Monoclinic OsRuFe2P4 from first principles

This crystal was modelled from RuFeP2 (Pmc21) by replacing 50% of the Ru by Os in an ordered pattern.

Method
Structure relaxed by r2SCAN in our DFT code. Relaxed separately: the hybrid HSE06 (our DFT code) and PBEsol (our DFT code).

Computing times, on virtual CPUs of a shared AMD EPYC server
Method | k-points | One run
r2SCAN (our DFT code) | 11×6×7 | 3 min on 2 CPUs
PBEsol (our DFT code) | 11×6×7 | 2.8 min on 1 CPU
MS-B86bl (VASP) | 11×6×7 | not given
r2SCAN+rVV10 (VASP) | 11×6×7 | not given
HSE06 (our DFT code) | 9×5×6 | 4.9 min on 12 CPUs
PBEsol+DMFT (w2dynamics) | 12×6×6 | not given
One run is the wall time to compute the 8-atom cell from scratch, at fixed geometry with those k-points, plus any analysis of its bands, orbitals and charges, which differs between methods. DMFT's k-points and times are for primitive cells, which can have fewer atoms, and one run covers its bands and all the iterations of its loop.

r2SCAN tends to overstate a metal's moments. The formation energy's elemental references include orthorhombic P. HSE06 tends to make a metal's bands too wide and its moments too large, so a GGA is often nearer to measurement. The spins were started parallel, and another order may lie lower.

Properties
Property | Method and value
Formation energy (eV/atom) | r2SCAN gives −0.427, PBEsol gives −0.619
Spin moment per atom (μB) | r2SCAN gives 0.04, HSE06 gives 0.16, PBEsol gives 0.02
Volume per atom (Å³) | r2SCAN gives 12.37, PBEsol gives 12.11
Bulk modulus (GPa) | r2SCAN gives 220, PBEsol gives 239

It has no band gap in r2SCAN. It has none in HSE06 either. LDA in the program GPAW has no result, as it didn't converge within the allowed steps. Dynamical mean-field theory (PBEsol+DMFT in w2dynamics; U = 6.6 eV and J = 0.82 eV on Fe d; U = 4.7 eV and J = 0.62 eV on Ru d; a static U of 2 eV on P p) describes the paramagnet at 600 K. Such results depend on U and J, and some true Mott insulators stay metals. The paramagnet is a Fermi liquid. It has a mass enhancement of 1.3 and no large unscreened d moment.

Stability
At 0 K, PBEsol finds no imaginary vibration at the zone centre, though the machine-learned potential SevenNet-0 finds a vibration that is very soft or unstable. Its r2SCAN energy of mixing from RuFeP2 and OsFeP2 in the Pmc21 structure is −4 meV/atom.

Structure
data_OsRuFe2P4
_symmetry_space_group_name_H-M 'Pm'
_symmetry_Int_Tables_number 6
_cell_length_a 5.35
_cell_length_b 3.095
_cell_length_c 5.978
_cell_angle_alpha 90
_cell_angle_beta 90.25
_cell_angle_gamma 90
loop_
_atom_site_label
_atom_site_fract_x
_atom_site_fract_y
_atom_site_fract_z
P1 0.688 0 0.6967
P2 0.1921 0 0.3018
P3 0.3115 0.5 0.8317
P4 0.8117 0.5 0.1703
Fe1 0.9959 0 0.9698
Fe2 0.4965 0 0.0304
Os1 0.005 0.5 0.5628
Ru1 0.5052 0.5 0.4364